Crystal record: CsLiCd3O4 (Cm)

The starting structure is a calculated one, made by putting other elements into a structure from the Materials Project or the Crystallography Open Database and relaxing it with the learned potential PET-OMat.

How was it computed?
Structure relaxed by HSE06 in our DFT code. Relaxed separately: r2SCAN (our DFT code) and the machine-learned potential MACE-MPA-0.

Computing times, on virtual CPUs of a shared AMD EPYC server
Method | k-points | One run
HSE06 (our DFT code) | 5×5×5 | 97 s on 2 CPUs
r2SCAN (our DFT code) | 7×7×7 | 2.7 min on 1 CPU
mBJ (VASP) | 7×7×7 | not given
TASK (VASP) | 7×7×7 | not given
M06-HF (VASP) | 4×4×4 | not given
MACE-MPA-0 | n/a | under 1 s on 1 CPU
One run is the wall time to compute the 9-atom cell from scratch, at fixed geometry with those k-points, plus any analysis of its bands, orbitals and charges, which differs between methods. Semilocal runs correct the energies, forces and stresses of HSE06 (our DFT code) for a coarse k-mesh, and a single run's time leaves them out.

The HSE06 k-mesh is coarse, which can put its gap about 0.05 eV off.

What does the calculation predict?
Band gap (eV): HSE06 gives 2.26, r2SCAN gives 1.43
Formation energy (eV/atom): HSE06 gives −1.193, r2SCAN gives −1.364, MACE-MPA-0 gives −1.310
Volume per atom (Å³): HSE06 gives 16.07, r2SCAN gives 15.98, MACE-MPA-0 gives 16.95
Bulk modulus (GPa): MACE-MPA-0 gives 59
Harmonic-mean electron mass (m_e): r2SCAN gives 0.270

In HSE06 the gap is direct. M06-HF typically makes a semiconductor's gap 4.5 eV too wide. The hybrid M06-HF in the program VASP disagrees on the band gap, giving 9.11 eV.

What is known of its stability?
At 0 K, HSE06 finds no imaginary vibration at the zone centre.

Where are the atoms?
data_CsLiCd3O4
_symmetry_space_group_name_H-M 'Cm'
_symmetry_Int_Tables_number 8
_cell_length_a 12.206
_cell_length_b 3.761
_cell_length_c 8.627
_cell_angle_alpha 90
_cell_angle_beta 133.07
_cell_angle_gamma 90
loop_
_atom_site_label
_atom_site_fract_x
_atom_site_fract_y
_atom_site_fract_z
Li1 0.8012 0 0.4026
O1 0.7492 0 0.1313
O2 0.6026 0 0.3634
O3 0.3801 0 0.5247
O4 0.2346 0 0.818
Cd1 0.6213 0 0.7815
Cd2 0.3709 0 0.2236
Cd3 0.2052 0 0.5413
Cs1 0.0004 0 0.0044